Monoclinic Mg3Zn2CdSe3Te3 from first principles

Mg3Zn2CdSe3Te3 was derived from MgCdSeTe (R3m) by replacing 66.7% of the Cd by Zn in an ordered pattern.

How was it computed?
PBEsol: plane-wave DFT (VASP), gave the structure
HSE06: hybrid DFT (VASP), relaxed for itself
PET-MAD-S 1.6: machine-learned potential, relaxed for itself

Computing times, on virtual CPUs of a shared Intel Xeon server
Method | k-points | One run
PBEsol (VASP) | 4×4×4 | 3.6 min on 1 CPU
HSE06 (VASP) | 2×2×2 | 1.9 min on 12 CPUs
PET-MAD-S 1.6 | n/a | under 1 s on 1 CPU
One run is the wall time to compute the 12-atom cell from scratch, at fixed geometry with those k-points, plus any analysis of its bands, orbitals and charges, which differs between methods. Semilocal runs correct the energies, forces and stresses of HSE06 (VASP) for a coarse k-mesh, and a single run's time leaves them out.

Spin-orbit coupling is left out of the properties listed below, though the crystal holds Te. The HSE06 k-mesh is coarse, which can put its gap about 0.05 eV off.

Where are the atoms?
The crystal is monoclinic (Cm). Its primitive cell in extended XYZ format, in Å:
12
Lattice="2.1522 -1.2426 -6.9959 -6.4687 3.7347 -0.0049 6.4704 3.7377 0.0025" pbc="T T T"
Mg 2.162 -1.215 -6.995
Mg 2.154 3.739 -0.002
Mg -0.023 2.471 -6.997
Se 2.164 1.256 -0.775
Se 4.31 4.971 -0.775
Se -0.015 4.991 -0.626
Zn 2.162 1.25 -3.23
Zn 4.313 4.976 -3.23
Cd 0.004 4.98 -3.269
Te -4.198 2.56 -4.196
Te 4.208 2.553 -4.199
Te -0.003 2.357 -4.194

What does the calculation predict?
Property | Method and value
Band gap (eV) | PBEsol gives 1.33, HSE06 gives 2.23
Formation energy (eV/atom) | PBEsol gives −0.772, HSE06 gives −0.977, PET-MAD-S 1.6 gives −0.998
Volume per atom (Å³) | PBEsol gives 28.19, HSE06 gives 28.75, PET-MAD-S 1.6 gives 28.61
Mean static permittivity | PBEsol gives 9.3
Bulk modulus (GPa) | PBEsol gives 47, PET-MAD-S 1.6 gives 46

In PBEsol the gap is direct in this ordered cell; the valence edge is mainly Te p.

What is known of its stability?
At 0 K, PBEsol finds no imaginary vibration at the zone centre.